Computed properties of CaMg2Hf9N3 (P-3m1)

This crystal was derived from MgTi3N (Pm-3m) by replacing Ti by Hf, then replacing 33.3% of the Mg by Ca in an ordered pattern.

Structure relaxed by r2SCAN in the program VASP. Also run on that structure: the hybrid HSE06 (VASP). Relaxed separately: the machine-learned potential SevenNet-0.

Computing times, on virtual CPUs of a shared Intel Xeon server
Method | k-points | One run
r2SCAN (VASP) | 6×6×4 | not given
r2SCAN (GPAW) | 6×6×4 | 9.9 min on 8 CPUs
rMS-RPBEl (VASP) | 6×6×4 | not given
LAK (VASP) | 6×6×4 | not given
HSE06 (VASP) | 6×6×4 | not given
SevenNet-0 | n/a | under 1 s on 1 CPU
One run is the wall time to compute the 15-atom cell from scratch, at fixed geometry with those k-points, plus any analysis of its bands, orbitals and charges, which differs between methods. HSE06 (VASP) takes its exact exchange from every second k-point along each axis.

HSE06 tends to make a metal's bands too wide and its moments too large, so a GGA is often nearer to measurement. The density of states is a broadened average over interpolated bands, and can be 20% or more from the value at the Fermi level itself.

data_CaMg2Hf9N3
_symmetry_space_group_name_H-M 'P-3m1'
_symmetry_Int_Tables_number 164
_cell_length_a 6.348
_cell_length_b 6.348
_cell_length_c 7.794
_cell_angle_alpha 90
_cell_angle_beta 90
_cell_angle_gamma 120
loop_
_atom_site_label
_atom_site_fract_x
_atom_site_fract_y
_atom_site_fract_z
N1 0.3333 0.6667 0.1698
N2 0 0 0.5
Ca1 0 0 0
Mg1 0.6667 0.3333 0.3314
Hf1 0 0.5 0
Hf2 0.1686 0.3373 0.3381

Formation energy (eV/atom): r2SCAN gives −0.603, SevenNet-0 gives −0.738
Volume per atom (Å³): r2SCAN gives 18.14, SevenNet-0 gives 18.84
Bulk modulus (GPa): SevenNet-0 gives 151
Density of states within 0.4 eV of E_F (states/eV per atom): r2SCAN gives 0.57, HSE06 gives 0.46

It has no band gap in r2SCAN, and the states at the Fermi level are mainly Hf d. It has none in HSE06 either.

At 0 K, SevenNet-0 finds no imaginary vibration in a supercell of 60 atoms. Its r2SCAN energy of mixing from MgHf3N and CaHf3N in the Pm-3m structure is +16 meV/atom.